Crystal record: TiNiGe (P-6m2)

TiNiGe was derived from TiIrGe (Pnma) by relaxing it anew from a structure of space group P-6m2, then replacing Ir by Ni.

How was it computed?
We optimised the atoms and lattice with plane-wave r2SCAN in our DFT code, keeping the symmetry. We then ran RPA@r2SCAN (VASP) on the result. For comparison we relaxed it with the hybrid HSE06 (our DFT code) and PBEsol (our DFT code).

Computing times, on virtual CPUs of a shared AMD EPYC server
Method | k-points | One run
r2SCAN (our DFT code) | 10×10×13 | 33 s on 1 CPU
PBEsol (our DFT code) | 10×10×13 | 17 s on 1 CPU
OFR2 (VASP) | 10×10×13 | not given
r2SCAN (our DFT code, second run) | 10×10×13 | 16 s on 1 CPU
HSE06 (our DFT code) | 8×8×11 | 53 s on 2 CPUs
RPA@r2SCAN (VASP) | n/a | not given
One run is the wall time to compute the 3-atom cell from scratch, at fixed geometry with those k-points, plus any analysis of its bands, orbitals and charges, which differs between methods. The RPA's time for a cell covers about twenty starts of its program, on the primitive cell and several k-meshes, which count as one run.

The properties listed below are for a state with no moment on Ni. The RPA's numerical error is about 5 meV per atom in a crystal with a clear gap and 15 in one without, or at times three times that, so it doesn't resolve smaller differences. Its formation energies count from magnetic elements whose own energies can be 0.1 to 0.2 eV per atom off. HSE06 tends to make a metal's bands too wide and its moments too large, so a GGA is often nearer to measurement. The density of states is a broadened average over interpolated bands, and can be 20% or more from the value at the Fermi level itself.

Where are the atoms?
The crystal is hexagonal, P-6m2 (No. 187), with a = 4.036 Å, c = 2.906 Å. Its sites are Ti 1a (0, 0, 0); Ge 1f (2/3, 1/3, 1/2); Ni 1d (1/3, 2/3, 1/2).

What is known of its stability?
At 0 K, PBEsol finds no imaginary vibration at the zone centre.

What does the calculation predict?
Property | r2SCAN | HSE06 | PBEsol | RPA@r2SCAN
Formation energy (eV/atom) | −0.604 | −0.632 | −0.663 | −0.575
Volume per atom (Å³) | 13.66 | 13.55 | 13.45 | n/a
Bulk modulus (GPa) | 167 | 172 | 170 | n/a
Density of states at E_F (states/eV per atom) | 0.62 | 0.41 | 0.69 | n/a
Shear modulus (GPa) | 82 | 84 | 85 | n/a
Debye temperature from elasticity (K) | 467 | 472 | 473 | n/a

It has no band gap in r2SCAN, and the states at the Fermi level are mainly Ti d and Ni d. It has none in HSE06 either.

What has been measured?
A sample of this composition has been made, with a cell that fits Pnma (quoted by Wu et al., 2019).